Rb2BaSn2Se4 (C2/m)

The starting structure is a calculated one from the Alexandria database (agm004559086).

The geometry is from HSE06 (VASP, 520 eV cutoff) under symmetry constraints. Single-point runs followed with the hybrid SOGGA11-X (VASP). Values from r2SCAN (VASP) and the machine-learned potential PET-OMat-S follow a separate relaxation.

Computing times, on virtual CPUs of a shared AMD EPYC server
Method | k-points | One run
HSE06 (VASP) | 4×2×4 | 20 min on 16 CPUs
r2SCAN (VASP) | 7×4×7 | 5.1 min on 8 CPUs
SOGGA11-X (VASP) | 4×2×4 | 11 min on 16 CPUs
PET-OMat-S | n/a | under 1 s on 1 CPU
One run is the wall time to compute the 9-atom cell from scratch, at fixed geometry with those k-points, plus any analysis of its bands, orbitals and charges, which differs between methods. Semilocal runs correct the energies, forces and stresses of HSE06 (VASP) for a coarse k-mesh, and a single run's time leaves them out.

SOGGA11-X is a global hybrid GGA of the Minnesota family, with many parameters that were fitted to molecules. SOGGA11-X typically makes a semiconductor's gap 1.6 eV too wide. The HSE06 k-mesh is coarse, which can put its gap about 0.05 eV off.

data_Rb2BaSn2Se4
_symmetry_space_group_name_H-M 'C2/m'
_symmetry_Int_Tables_number 12
_cell_length_a 18.642
_cell_length_b 4.31
_cell_length_c 8.905
_cell_angle_alpha 90
_cell_angle_beta 117.48
_cell_angle_gamma 90
loop_
_atom_site_label
_atom_site_fract_x
_atom_site_fract_y
_atom_site_fract_z
Se1 0.1906 0 0.2452
Se2 0.4483 0 0.2105
Rb1 0.1195 0 0.5481
Sn1 0.6968 0 0.05
Ba1 0 0 0

Property | HSE06 | r2SCAN | PET-OMat-S | SOGGA11-X
Band gap (eV) | 1.15 | 0.94 | n/a | 2.47
Formation energy (eV/atom) | −1.153 | −1.224 | −1.063 | n/a
Volume per atom (Å³) | 35.26 | 34.78 | 36.21 | n/a
Bulk modulus (GPa) | n/a | n/a | 17 | n/a
Harmonic-mean electron mass (m_e) | 0.322 | 0.325 | n/a | n/a

In HSE06 the gap is indirect.

At 0 K, PET-OMat-S finds no imaginary vibration in a supercell of 72 atoms.